Relaxed structures: Ca2MgS3

Films of Ca2MgS3 were cut with (10-10) or (11-20) faces. Each has the bulk's composition, and bare surfaces. Indices refer to the conventional cell of the ordered crystal (P-3m1). On the cubic axes of the simpler crystal in which Mg and Ca aren't told apart, (10-10) is of the type {211} and (11-20) is of the type {110}. The in-plane lattice was held at the bulk's, and all atoms relaxed.

Ca2MgS3 (P-3m1), relaxed in HSE06:
{"group": "P-3m1", "cell": {"a": 3.912, "c": 9.583}, "sites": [["Ca", "2d", "1/3", "2/3", 0.325], ["Mg", "1a", 0, 0, 0], ["S", "1b", 0, 0, 0.5], ["S", "2d", "1/3", "2/3", 0.8512]]}

Ca2MgS3 (P-3m1), relaxed in r2SCAN+rVV10:
{"group": "P-3m1", "cell": {"a": 3.899, "c": 9.556}, "sites": [["Ca", "2d", "1/3", "2/3", 0.3252], ["Mg", "1a", 0, 0, 0], ["S", "1b", 0, 0, 0.5], ["S", "2d", "1/3", "2/3", 0.8507]]}

The (10-10) surface of Ca2MgS3 (P-3m1), 10.1 Å film, relaxed in HSE06:
18
Lattice="3.9125 0 0 0 9.5794 0 0 0 21.9608" pbc="T T F"
S 0 0.039 6.115
Ca 0 2.687 6.682
S 1.956 4.456 7.42
Mg 1.956 9.525 7.598
Ca 0 6.229 8.493
S 0 1.485 9.104
S 1.956 7.968 9.536
Ca 1.956 3.111 10.019
Mg 0 0 10.98
S 0 4.79 10.98
Ca 1.956 6.468 11.942
S 1.956 1.612 12.425
S 0 8.095 12.857
Ca 0 3.35 13.468
Mg 1.956 0.054 14.363
S 1.956 5.123 14.541
Ca 0 6.892 15.279
S 0 9.54 15.846

The (10-10) surface of Ca2MgS3 (P-3m1), 10.1 Å film, relaxed in PBEsol:
18
Lattice="3.8795 0 0 0 9.4944 0 0 0 21.9608" pbc="T T F"
S 0 0.055 6.126
Ca 0 2.687 6.698
S 1.94 4.44 7.466
Mg 1.94 9.483 7.637
Ca 0 6.194 8.53
S 0 1.485 9.09
S 1.94 7.916 9.586
Ca 1.94 3.094 10.011
Mg 0 0 10.98
S 0 4.747 10.98
Ca 1.94 6.4 11.95
S 1.94 1.578 12.375
S 0 8.009 12.871
Ca 0 3.3 13.431
Mg 1.94 0.011 14.323
S 1.94 5.055 14.495
Ca 0 6.808 15.263
S 0 9.439 15.835

The (10-10) surface of Ca2MgS3 (P-3m1), 10.1 Å film, relaxed in r2SCAN:
18
Lattice="3.913 0 0 0 9.5887 0 0 0 21.9608" pbc="T T F"
S 0 0.022 6.122
Ca 0 2.684 6.676
S 1.956 4.459 7.422
Mg 1.956 9.538 7.612
Ca 0 6.24 8.489
S 0 1.492 9.1
S 1.956 7.977 9.55
Ca 1.956 3.12 10.015
Mg 0 0 10.98
S 0 4.794 10.98
Ca 1.956 6.469 11.946
S 1.956 1.611 12.411
S 0 8.097 12.861
Ca 0 3.348 13.472
Mg 1.956 0.051 14.349
S 1.956 5.129 14.539
Ca 0 6.905 15.285
S 0 9.567 15.839

The (10-10) surface of Ca2MgS3 (P-3m1), 10.1 Å film, relaxed in r2SCAN+rVV10:
18
Lattice="3.8985 0 0 0 9.5563 0 0 0 21.9608" pbc="T T F"
S 0 0.001 6.14
Ca 0 2.672 6.674
S 1.949 4.45 7.427
Mg 1.949 9.513 7.637
Ca 0 6.234 8.489
S 0 1.488 9.095
S 1.949 7.958 9.575
Ca 1.949 3.116 10.009
Mg 0 0 10.98
S 0 4.778 10.98
Ca 1.949 6.44 11.952
S 1.949 1.598 12.386
S 0 8.069 12.866
Ca 0 3.322 13.472
Mg 1.949 0.044 14.323
S 1.949 5.106 14.534
Ca 0 6.884 15.287
S 0 -0.001 15.821

The (11-20) surface of Ca2MgS3 (P-3m1), 9.7 Å film, relaxed in HSE06:
30
Lattice="9.5794 0 0 0 6.7766 0 0 0 20.7603" pbc="T T F"
S 4.79 3.388 6.334
Ca 6.54 1.124 6.505
S 1.344 1.261 6.504
S 8.235 5.516 6.504
Ca 3.039 5.653 6.505
Mg 0 3.388 6.973
Mg 0 0 8.317
S 4.79 0 8.287
Ca 3.153 2.295 8.31
Ca 6.426 4.481 8.31
S 8.064 2.194 8.48
S 1.515 4.583 8.48
Ca 6.41 1.063 10.38
S 1.44 1.186 10.38
Mg 0 3.388 10.38
S 4.79 3.388 10.38
S 8.139 5.591 10.38
Ca 3.169 5.713 10.38
S 8.064 2.194 12.281
S 1.515 4.583 12.281
Mg 0 0 12.444
Ca 3.153 2.295 12.45
Ca 6.426 4.481 12.45
S 4.79 0 12.473
Mg 0 3.388 13.788
Ca 6.54 1.124 14.256
S 1.344 1.261 14.256
S 8.235 5.516 14.256
Ca 3.039 5.653 14.256
S 4.79 3.388 14.426

The (11-20) surface of Ca2MgS3 (P-3m1), 9.7 Å film, relaxed in PBEsol:
30
Lattice="9.4944 0 0 0 6.7195 0 0 0 20.7603" pbc="T T F"
S 4.747 3.36 6.38
Ca 6.479 1.115 6.537
S 1.347 1.24 6.524
S 8.147 5.479 6.524
Ca 3.016 5.604 6.537
Mg 0 3.36 6.974
Mg 0 0 8.346
S 4.747 0 8.308
Ca 3.126 2.274 8.334
Ca 6.368 4.445 8.334
S 7.984 2.175 8.501
S 1.511 4.544 8.501
Ca 6.342 1.056 10.38
S 1.436 1.168 10.38
Mg 0 3.36 10.38
S 4.747 3.36 10.38
S 8.058 5.551 10.38
Ca 3.152 5.664 10.38
S 7.984 2.175 12.26
S 1.511 4.544 12.26
Mg 0 0 12.414
Ca 3.126 2.274 12.427
Ca 6.368 4.445 12.427
S 4.747 0 12.452
Mg 0 3.36 13.786
Ca 6.479 1.115 14.223
S 1.347 1.24 14.236
S 8.147 5.479 14.236
Ca 3.016 5.604 14.223
S 4.747 3.36 14.38

The (11-20) surface of Ca2MgS3 (P-3m1), 9.7 Å film, relaxed in r2SCAN:
30
Lattice="9.5887 0 0 0 6.7775 0 0 0 20.7603" pbc="T T F"
S 4.794 3.389 6.339
Ca 6.547 1.122 6.501
S 1.35 1.261 6.504
S 8.239 5.516 6.504
Ca 3.042 5.655 6.501
Mg 0 3.389 6.968
Mg 0 0 8.322
S 4.794 0 8.288
Ca 3.158 2.296 8.312
Ca 6.431 4.482 8.312
S 8.07 2.195 8.48
S 1.518 4.583 8.48
Ca 6.413 1.064 10.38
S 1.448 1.183 10.38
Mg 0 3.389 10.38
S 4.794 3.389 10.38
S 8.141 5.595 10.38
Ca 3.176 5.713 10.38
S 8.07 2.195 12.28
S 1.518 4.583 12.28
Mg 0 0 12.438
Ca 3.158 2.296 12.448
Ca 6.431 4.482 12.448
S 4.794 0 12.472
Mg 0 3.389 13.792
Ca 6.547 1.122 14.259
S 1.35 1.261 14.256
S 8.239 5.516 14.256
Ca 3.042 5.655 14.259
S 4.794 3.389 14.422

The (11-20) surface of Ca2MgS3 (P-3m1), 9.7 Å film, relaxed in r2SCAN+rVV10:
30
Lattice="9.5563 0 0 0 6.7523 0 0 0 20.7603" pbc="T T F"
S 4.778 3.376 6.347
Ca 6.528 1.116 6.504
S 1.346 1.256 6.51
S 8.211 5.497 6.51
Ca 3.028 5.636 6.504
Mg 0 3.376 6.97
Mg 0 0 8.335
S 4.778 0 8.295
Ca 3.147 2.288 8.32
Ca 6.409 4.465 8.32
S 8.044 2.186 8.489
S 1.512 4.567 8.489
Ca 6.388 1.059 10.38
S 1.444 1.177 10.38
Mg 0 3.376 10.38
S 4.778 3.376 10.38
S 8.112 5.575 10.38
Ca 3.168 5.693 10.38
S 8.044 2.186 12.272
S 1.512 4.567 12.272
Mg 0 0 12.425
Ca 3.147 2.288 12.44
Ca 6.409 4.465 12.44
S 4.778 0 12.466
Mg 0 3.376 13.79
Ca 6.528 1.116 14.256
S 1.346 1.256 14.25
S 8.211 5.497 14.25
Ca 3.028 5.636 14.256
S 4.778 3.376 14.413
